Rb2KNi2F7 (I4/mmm)

The starting structure is that of K3Zn2F7 (I4/mmm), with Zn replaced by Ni, and the K on one of its sites replaced by Rb.

Method
VASP relaxed the atoms and the lattice in PBE+U, with PBE PAW potentials (F, K_sv, Ni_pv, Rb_sv), a 520 eV cutoff, Gaussian smearing of 0.05 eV, U = 6.2 eV on Ni d and 4×4×4 k-points along the computed cell's own vectors. r2SCAN was run once at that geometry, with no U, from the same starting spins. The spins are collinear and spin–orbit coupling is left out, so no moment has an orbital part. An atom's moment is the part within a sphere round it, so the atoms' moments needn't add up to the cell's. In a test, such moments on V to Ni lay typically 0.2 to 0.4 μB from measured ordered moments. In a test, a search of spin orders like the one below ended with antiparallel spins for three in four known antiferromagnets, and with parallel ones for seven in eight ferromagnets.

Computing times, on virtual CPUs of a shared Intel Xeon server
Method | k-points | Work | Runs | Total CPU time
PBE+U (VASP) | 4×4×4 | 1 cell of 24 atoms, relaxed | 8 | 5.9 h
r2SCAN (VASP) | 4×4×4 | 1 cell of 24 atoms, fixed geometry | 1 | 2.4 h
A total includes any relaxation, mostly from another method's geometry, and further runs for band edges, spin states, other properties or references, whose cells and meshes can differ.

The PBE+U formation energy is against the pure elements, each relaxed by the same method but with no U on Ni. It includes the fitted corrections of Wang et al. (2021) that the Materials Project uses: −0.462 eV for each F and −2.541 eV for each Ni. In a test on known compounds, such values lay typically 0.05 eV per atom from measured enthalpies, and over 0.18 in one case of ten. It doesn't show whether the crystal is stable against other compounds.

Structure
The crystal is tetragonal (I4/mmm). Its 24-atom cell in POSCAR format:
Rb2KNi2F7
1.0
4.1093 4.1093 0
-4.1093 4.1093 0
-2.0547 2.0547 11.0033
F K Ni Rb
14 2 4 4
Direct
0 0 0
0.25 0.841 0.818
0.75 0.841 0.818
0.75 0.159 0.182
0.25 0.159 0.182
0.5 0.3155 0.369
0.5 0.6845 0.631
0.5 0.5 0
0.75 0.341 0.818
0.25 0.341 0.818
0.25 0.659 0.182
0.75 0.659 0.182
0 0.8155 0.369
0 0.1845 0.631
0.5 0 0
0 0.5 0
0.5 0.4077 0.1846
0.5 0.5923 0.8154
0 0.9077 0.1846
0 0.0923 0.8154
0.5 0.1845 0.6311
0.5 0.8155 0.3689
0 0.6845 0.6311
0 0.3155 0.3689

Spin moments in μB, in the same order of atoms:
PBE+U: 0.00 0.00 0.00 0.00 0.00 0.02 −0.02 0.00 0.00 0.00 0.00 0.00 −0.02 0.02 0.00 0.00 1.83 −1.83 −1.83 1.83 0.00 0.00 0.00 0.00
r2SCAN: 0.00 0.00 0.00 0.00 0.00 0.04 −0.04 0.00 0.00 0.00 0.00 0.00 −0.04 0.04 0.00 0.00 1.73 −1.73 −1.73 1.73 0.00 0.00 0.00 0.00

Results
Net spin moment of the 24-atom cell: PBE+U gives 0.00 μB, r2SCAN gives 0.00 μB
Formation energy: PBE+U gives −2.711 eV/atom
Volume: PBE+U gives 15.48 Å³ per atom

In PBE+U the state given has antiparallel spins that cancel, and a gap at the computed k-points. Its spins started with sizes of 3 μB on Ni. The cell was doubled to hold this order. The crystal was first relaxed from a start with parallel spins, and two other patterns of signs were then tried at that geometry. The lower lay 35 meV per atom of Ni below the first state, so it was relaxed in its turn and is the one given. The first had parallel spins, with a net moment of 8.00 μB for this cell. An order that wasn't tried may lie lower. The relaxation kept the symmetry of the atoms and their starting spins. Any distortions of under 0.02 Å were then averaged out.